Computed properties of ScRhZn4 (F-43m)

The starting structure is a calculated one from the Alexandria database (agm003202414).

Structure relaxed by r2SCAN in our DFT code. Also run on that structure: the hybrid HSE06 (our DFT code). Relaxed separately: PBEsol (our DFT code) and the machine-learned potential SevenNet-0.

Computing times, on virtual CPUs of a shared AMD EPYC server
Method | k-points | One run
r2SCAN (our DFT code) | 7×7×7 | 21 s on 1 CPU
PBEsol (our DFT code) | 7×7×7 | 12 s on 1 CPU
r2SCAN (our DFT code, second run) | 7×7×7 | 10 s on 1 CPU
TASK (GPAW) | 7×7×7 | not given
HSE06 (our DFT code) | 4×4×4 | 34 s on 1 CPU
sX-LDA (VASP) | 4×4×4 | not given
SevenNet-0 | n/a | under 1 s on 1 CPU
PBEsol+DMFT (w2dynamics) | 10×10×10 | not given
One run is the wall time to compute the 6-atom cell from scratch, at fixed geometry with those k-points, plus any analysis of its bands, orbitals and charges, which differs between methods. DMFT's k-points and times are for primitive cells, which can have fewer atoms, and one run covers its bands and all the iterations of its loop.

A review of the runs doubts the band gap from PBEsol+DMFT (w2dynamics), as the k-points may have missed a band edge, or a crossing of bands.

The crystal is cubic (F-43m). Its primitive cell in POSCAR format:
ScRhZn4
1.0
3.5036 -2.4774 -2.4774
0 0 -4.9548
3.5036 2.4774 -2.4774
Sc Zn Rh
1 4 1
Direct
0 0 0
0.3757 0.8728 0.3757
0.3757 0.3757 0.8728
0.3757 0.3757 0.3757
0.8728 0.3757 0.3757
0.75 0.75 0.75

Property | r2SCAN | HSE06 | PBEsol | SevenNet-0
Band gap (eV) | 0.48 | 0.56 | 0.45 | n/a
Formation energy (eV/atom) | −0.539 | n/a | −0.501 | −0.386
Volume per atom (Å³) | 14.34 | n/a | 14.10 | 15.38
Bulk modulus (GPa) | n/a | n/a | 136 | 99
Harmonic-mean electron mass (m_e) | 1.440 | n/a | 1.737 | n/a
Harmonic-mean hole mass (m_e) | 0.15 | n/a | 0.15 | n/a
Shear modulus (GPa) | n/a | n/a | 85 | 14
Debye temperature from elasticity (K) | n/a | n/a | 445 | 185
Highest TO phonon at Γ (cm⁻¹) | 342 | n/a | 349 | 331

In r2SCAN the gap is indirect; the valence edge is mainly Zn p and Sc d. Dynamical mean-field theory (PBEsol+DMFT in w2dynamics; U = 4.5 eV and J = 0.67 eV on Rh d) describes the paramagnet at 600 K. Such results depend on U and J, and a gap is typically 0.6 eV off. The paramagnet is an insulator, whose states are 11% Rh d just below the gap and 15% just above. It has a gap of about 0.6 eV and no large unscreened d moment.

At 0 K, r2SCAN finds no imaginary vibration at the zone centre.